Computed properties of KRuO3 (P21/m)

This crystal was built from LiRuO3 (P21/m) by replacing Li by K.

How was it computed?
Structure relaxed by r2SCAN in our DFT code. Also run on that structure: PBEsol+SOC (VASP). Relaxed separately: PBEsol (our DFT code).

Computing times, on virtual CPUs of a shared AMD EPYC server
Method | k-points | One run
r2SCAN (our DFT code) | 6×10×4 | 2 min on 1 CPU
r2SCAN (VASP) | 6×10×4 | not given
PBEsol (our DFT code) | 6×10×4 | 63 s on 1 CPU
PBEsol+SOC (VASP) | 6×10×4 | not given
TPSS (VASP) | 6×10×4 | not given
HSE06 (our DFT code) | 6×10×4 | 74 s on 8 CPUs
PBEsol+DMFT (w2dynamics) | 12×6×6 | not given
One run is the wall time to compute the 10-atom cell from scratch, at fixed geometry with those k-points, plus any analysis of its bands, orbitals and charges, which differs between methods. DMFT's k-points and times are for primitive cells, which can have fewer atoms, and one run covers its bands and all the iterations of its loop.

An atom moved by 1.4 Å as the cell relaxed, so its bonds may not be those that it was built with. The cell's proportions changed by 49% as it relaxed. r2SCAN tends to overstate a metal's moments. r2SCAN often misses the gap of magnetic compounds like this one. The density of states is a broadened average over interpolated bands, and can be 20% or more from the value at the Fermi level itself. The spins were started parallel, and another order may lie lower.

What does the calculation predict?
Method | Formation energy (eV/atom) | Spin moment per atom (μB) | Volume per atom (Å³) | Density of states at E_F (states/eV per atom)
r2SCAN | −1.347 | 0.20 | 14.21 | 0.33
PBEsol | n/a | 0.12 | n/a | 0.59
PBEsol+SOC | n/a | 0.19 | n/a | 0.58

It has no band gap in r2SCAN, and the states at the Fermi level are mainly Ru d and O p. Dynamical mean-field theory (PBEsol+DMFT in w2dynamics; U = 4.8 eV and J = 0.62 eV on Ru d; a static U of 8 eV on O p) describes the paramagnet at 600 K. Such results depend on U and J, and some true Mott insulators stay metals. The paramagnet is a metal whose quasiparticles are damped, so its mass enhancement is rough. It has a mass enhancement of 2.0 and unscreened d moments of up to 0.8 μB.

What is known of its stability?
At 0 K, PBEsol finds no imaginary vibration at the zone centre.

Where are the atoms?
The crystal is monoclinic (P21/m). Its primitive cell in JSON:
{"lattice_angstrom": [[7.2232, 0.0, -0.1833], [0.0, 3.058, 0.0], [-1.5998, 0.0, 6.4736]], "species": ["K", "K", "O", "O", "O", "O", "O", "O", "Ru", "Ru"], "fractional": [[0.2339, 0.75, 0.3107], [0.7661, 0.25, 0.6893], [0.0784, 0.75, 0.7711], [0.9216, 0.25, 0.2289], [0.6299, 0.75, 0.3365], [0.3701, 0.25, 0.6635], [0.6298, 0.75, 0.9629], [0.3702, 0.25, 0.0371], [0.3275, 0.75, 0.8318], [0.6725, 0.25, 0.1682]]}